Monoclinic Li4Hf2MoWO12 from first principles

Li4Hf2MoWO12 was modelled from Li2HfMoO6 (C2; itself made from LiNbO3 by substitution) by replacing 50% of the Mo by W in an ordered pattern.

Structure relaxed by PBE in the program VASP. Also run on that structure: the hybrid HSE06@PBE (GPAW). Relaxed separately: the machine-learned potential MACE-MPA-0.

Computing times, on virtual CPUs of a shared server
Method | k-points | One run
PBE (VASP) | 4×3×3 | not given
rSCAN (GPAW) | 4×3×3 | 9.2 min on 4 CPUs
HSE06@PBE (GPAW) | 2×2×2 | 3.2 min on 4 CPUs
MACE-MPA-0 | n/a | under 1 s on 1 CPU
One run is the wall time to compute the 20-atom cell from scratch, at fixed geometry with those k-points, plus any analysis of its bands, orbitals and charges, which differs between methods.

A machine-learned potential finds that this structure, once disturbed, distorts and gains at least 5 meV per atom. Spin-orbit coupling is left out of the properties listed below, though the crystal holds W.

data_Li4Hf2MoWO12
_symmetry_space_group_name_H-M 'C2'
_symmetry_Int_Tables_number 5
_cell_length_a 10.536
_cell_length_b 9.796
_cell_length_c 5.11
_cell_angle_alpha 90
_cell_angle_beta 107.25
_cell_angle_gamma 90
loop_
_atom_site_label
_atom_site_fract_x
_atom_site_fract_y
_atom_site_fract_z
Li1 0.2494 0.6836 0.2478
Li2 0.2497 0.3429 0.2455
O1 0.101 0.4851 0.4102
O2 0.3992 0.4848 0.0886
O3 0.3817 0.2104 0.1227
O4 0.1175 0.2088 0.38
O5 0.1148 0.7954 0.3545
O6 0.1153 0.2966 0.8593
W1 0 0.3392 0.5
Mo1 0 0.8397 0
Hf1 0 0.6532 0.5
Hf2 0 0.1525 0

Hf has 6 O at 2.04 to 2.12 Å; Mo has 6 O at 1.91 to 2.00 Å; W has 6 O at 1.92 to 2.00 Å.

Band gap (eV): PBE gives 2.79, HSE06@PBE gives 4.64
Formation energy (eV/atom): PBE gives −2.528
Volume per atom (Å³): PBE gives 12.59, MACE-MPA-0 gives 12.81

In PBE the gap is nearly direct in this ordered cell; the valence edge is mainly O p; the conduction edge is mainly Mo d and O p.

At 0 K, MACE-MPA-0 finds it unstable against strain.